Relaxed structures: FeCoO4

Biaxial strain was applied to a sheet of FeCoO4 in its plane. Positive strain is tensile. Only the atoms relaxed in the strained cells.

A sheet of FeCoO4, spin-polarized, relaxed in PBEsol (Quantum ESPRESSO) (doubtful):
6
Lattice="2.7797 0 0 0 4.8081 0 0 0 14.9314" pbc="T T F"
O 1.39 0.815 6.508
O 0 3.204 6.529
Fe 0 1.614 7.466
Co 1.39 4.018 7.466
O 0 0.025 8.402
O 1.39 2.414 8.424

A sheet of FeCoO4, +1% biaxial strain in its plane, spin-polarized, relaxed in PBEsol (Quantum ESPRESSO) (doubtful):
6
Lattice="2.8074 0 0 0 4.8563 0 0 0 14.9314" pbc="T T F"
O 1.404 0.823 6.524
O 0 3.235 6.547
Fe 0 1.63 7.466
Co 1.404 4.059 7.466
O 0 0.026 8.385
O 1.404 2.438 8.407

A sheet of FeCoO4, +2% biaxial strain in its plane, spin-polarized, relaxed in PBEsol (Quantum ESPRESSO) (doubtful):
6
Lattice="2.8352 0 0 0 4.9044 0 0 0 14.9314" pbc="T T F"
O 1.418 0.831 6.541
O 0 3.267 6.564
Fe 0 1.647 7.466
Co 1.418 4.099 7.466
O 0 0.026 8.367
O 1.418 2.462 8.391

A sheet of FeCoO4, +3% biaxial strain in its plane, spin-polarized, relaxed in PBEsol (Quantum ESPRESSO) (doubtful):
6
Lattice="2.863 0 0 0 4.9525 0 0 0 14.9314" pbc="T T F"
O 1.431 0.839 6.557
O 0 3.298 6.581
Fe 0 1.663 7.466
Co 1.431 4.139 7.466
O 0 0.027 8.35
O 1.431 2.486 8.374
